Relaxed structures: RhAl3

In RhAl3, every Rh atom was replaced by Cu, Ru or Ag. Each began in the structure of RhAl3, and the atoms and the lattice relaxed within its symmetry.

RhAl3 (P63/mmc), relaxed in PBEsol (GPAW):
{"group": "P6_3/mmc", "cell": {"a": 4.261, "c": 7.741}, "sites": [["Al", "2b", 0, 0, 0.25], ["Al", "4f", "1/3", "2/3", 0.5782], ["Rh", "2c", "1/3", "2/3", 0.25]]}

RhAl3 (P63/mmc), relaxed in LDA (VASP):
{"group": "P6_3/mmc", "cell": {"a": 4.228, "c": 7.68}, "sites": [["Al", "2b", 0, 0, 0.25], ["Al", "4f", "1/3", "2/3", 0.5784], ["Rh", "2c", "1/3", "2/3", 0.25]]}

RhAl3 (P63/mmc), relaxed in rSCAN (VASP):
{"group": "P6_3/mmc", "cell": {"a": 4.252, "c": 7.735}, "sites": [["Al", "2b", 0, 0, 0.25], ["Al", "4f", "1/3", "2/3", 0.5788], ["Rh", "2c", "1/3", "2/3", 0.25]]}

CuAl3 (P63/mmc), unstable to distortion according to a learned potential, relaxed in r2SCAN (VASP):
{"group": "P6_3/mmc", "cell": {"a": 4.301, "c": 7.69}, "sites": [["Al", "2b", 0, 0, 0.25], ["Al", "4f", "1/3", "2/3", 0.5755], ["Cu", "2c", "1/3", "2/3", 0.25]]}

CuAl3 (P63/mmc), unstable to distortion according to a learned potential, relaxed in PBEsol (GPAW):
{"group": "P6_3/mmc", "cell": {"a": 4.317, "c": 7.731}, "sites": [["Al", "2b", 0, 0, 0.25], ["Al", "4f", "1/3", "2/3", 0.575], ["Cu", "2c", "1/3", "2/3", 0.25]]}

CuAl3 (P63/mmc), unstable to distortion according to a learned potential, relaxed in LDA (VASP):
{"group": "P6_3/mmc", "cell": {"a": 4.278, "c": 7.652}, "sites": [["Al", "2b", 0, 0, 0.25], ["Al", "4f", "1/3", "2/3", 0.5748], ["Cu", "2c", "1/3", "2/3", 0.25]]}

RuAl3 (P63/mmc), relaxed in r2SCAN (VASP):
{"group": "P6_3/mmc", "cell": {"a": 4.206, "c": 7.95}, "sites": [["Al", "2b", 0, 0, 0.25], ["Al", "4f", "1/3", "2/3", 0.5789], ["Ru", "2c", "1/3", "2/3", 0.25]]}

RuAl3 (P63/mmc), relaxed in PBEsol (GPAW):
{"group": "P6_3/mmc", "cell": {"a": 4.21, "c": 7.941}, "sites": [["Al", "2b", 0, 0, 0.25], ["Al", "4f", "1/3", "2/3", 0.5784], ["Ru", "2c", "1/3", "2/3", 0.25]]}

RuAl3 (P63/mmc), relaxed in LDA (VASP):
{"group": "P6_3/mmc", "cell": {"a": 4.182, "c": 7.89}, "sites": [["Al", "2b", 0, 0, 0.25], ["Al", "4f", "1/3", "2/3", 0.5785], ["Ru", "2c", "1/3", "2/3", 0.25]]}

AgAl3 (P63/mmc), unstable to distortion according to a learned potential, relaxed in r2SCAN (VASP):
{"group": "P6_3/mmc", "cell": {"a": 4.501, "c": 8.162}, "sites": [["Ag", "2c", "1/3", "2/3", 0.25], ["Al", "2b", 0, 0, 0.25], ["Al", "4f", "1/3", "2/3", 0.5782]]}

AgAl3 (P63/mmc), unstable to distortion according to a learned potential, relaxed in PBEsol (GPAW):
{"group": "P6_3/mmc", "cell": {"a": 4.513, "c": 8.102}, "sites": [["Ag", "2c", "1/3", "2/3", 0.25], ["Al", "2b", 0, 0, 0.25], ["Al", "4f", "1/3", "2/3", 0.5775]]}

AgAl3 (P63/mmc), unstable to distortion according to a learned potential, relaxed in LDA (VASP):
{"group": "P6_3/mmc", "cell": {"a": 4.469, "c": 8.063}, "sites": [["Ag", "2c", "1/3", "2/3", 0.25], ["Al", "2b", 0, 0, 0.25], ["Al", "4f", "1/3", "2/3", 0.5772]]}

AgAl3 (P63/mmc), unstable to distortion according to a learned potential, relaxed in rSCAN (VASP):
{"group": "P6_3/mmc", "cell": {"a": 4.504, "c": 8.172}, "sites": [["Ag", "2c", "1/3", "2/3", 0.25], ["Al", "2b", 0, 0, 0.25], ["Al", "4f", "1/3", "2/3", 0.578]]}

CuAl3 (P63/mmc), held on the lattice of RhAl3, relaxed in r2SCAN (VASP):
{"group": "P6_3/mmc", "cell": {"a": 4.254, "c": 7.739}, "sites": [["Al", "2b", 0, 0, 0.25], ["Al", "4f", "1/3", "2/3", 0.5755], ["Cu", "2c", "1/3", "2/3", 0.25]]}

CuAl3 (P63/mmc), held on the lattice of RhAl3, relaxed in PBEsol (GPAW):
{"group": "P6_3/mmc", "cell": {"a": 4.261, "c": 7.741}, "sites": [["Al", "2b", 0, 0, 0.25], ["Al", "4f", "1/3", "2/3", 0.575], ["Cu", "2c", "1/3", "2/3", 0.25]]}

CuAl3 (P63/mmc), held on the lattice of RhAl3, relaxed in LDA (VASP):
{"group": "P6_3/mmc", "cell": {"a": 4.228, "c": 7.679}, "sites": [["Al", "2b", 0, 0, 0.25], ["Al", "4f", "1/3", "2/3", 0.5748], ["Cu", "2c", "1/3", "2/3", 0.25]]}
